Relaxed structures: Pb2ZrTiO6

In Pb2ZrTiO6, every Pb atom was replaced by Sr, Sn or Ba. Each began in the structure of Pb2ZrTiO6, and the atoms and the lattice relaxed within its symmetry.

Sn2ZrTiO6 (P4/mmm), unstable to distortion according to a learned potential, relaxed in PBEsol (GPAW):
{"group": "P4/mmm", "cell": {"a": 4.033, "c": 7.988}, "sites": [["O", "2e", 0, 0.5, 0.5], ["O", "2f", 0, 0.5, 0], ["O", "2h", 0.5, 0.5, 0.2623], ["Sn", "2g", 0, 0, 0.2652], ["Ti", "1d", 0.5, 0.5, 0.5], ["Zr", "1c", 0.5, 0.5, 0]]}

Sn2ZrTiO6 (P4/mmm), held on the lattice of Pb2ZrTiO6, relaxed in PBEsol (GPAW):
{"group": "P4/mmm", "cell": {"a": 4.048, "c": 8.02}, "sites": [["O", "2e", 0, 0.5, 0.5], ["O", "2f", 0, 0.5, 0], ["O", "2h", 0.5, 0.5, 0.2625], ["Sn", "2g", 0, 0, 0.2657], ["Ti", "1d", 0.5, 0.5, 0.5], ["Zr", "1c", 0.5, 0.5, 0]]}
